K4MnPtF12 (R-3m)

The starting structure is that of Cs2MnF6 (Fm-3m), with Cs replaced by K and half of the Mn replaced by Pt in one ordered arrangement.

The geometry is from PBE (Quantum ESPRESSO, 45 Ry cutoff) under symmetry constraints. Single-point runs followed with the hybrid HSE06 (our DFT code) and PBE+U (our DFT code; an effective U of 3 eV on Cr d and 3.9 eV on Mn d and 4 eV on Mo d (orthogonalised atomic orbitals)).

Computing times, on virtual CPUs of a shared Intel Xeon (Granite Rapids) server
Method | k-points | One run
PBE (Quantum ESPRESSO) | 6×6×6 | not given
PBE+U (our DFT code) | 6×6×6 | 3.4 min on 2 CPUs
r2SCAN (our DFT code) | 6×6×6 | 2.2 min on 4 CPUs
HSE06 (our DFT code) | 3×3×3 | 4.4 min on 4 CPUs
One run is the wall time to compute the 18-atom cell from scratch, at fixed geometry with those k-points, plus any analysis of its bands, orbitals and charges, which differs between methods.

Spin-orbit coupling is left out of the properties listed below, though the crystal holds Pt. The formation energy's elemental references include antiferromagnetic fcc Mn. The spins were started parallel, and another order may lie lower.

{"space_group": "R-3m (No. 166, hexagonal axes)", "abc_angstrom": [5.962, 5.962, 29.225], "angles": [90, 90, 120], "sites": [["F", "18h", 0.0235, 0.5118, 0.1276], ["F", "18h", 0.2897, 0.1448, 0.0361], ["K", "6c", 0, 0, 0.3739], ["K", "6c", 0, 0, 0.1236], ["Mn", "3a", 0, 0, 0], ["Pt", "3b", 0, 0, 0.5]]}

Mn has 6 F at 1.83 Å; Pt has 6 F at 1.97 Å.

Property | PBE | HSE06 | PBE+U
Band gap (eV) | 2.21 | 4.17 | 1.99
Formation energy (eV/atom) | −2.433 | n/a | n/a
Spin moment per atom (μB) | 0.17 | 0.17 | 0.17
Volume per atom (Å³) | 16.66 | n/a | n/a

In PBE the valence edge is mainly Pt d and F p; the conduction edge is mainly Mn d.

At 0 K, the machine-learned potential PET-OMat-S finds it unstable, with imaginary vibration at the zone centre (down to 35i cm⁻¹).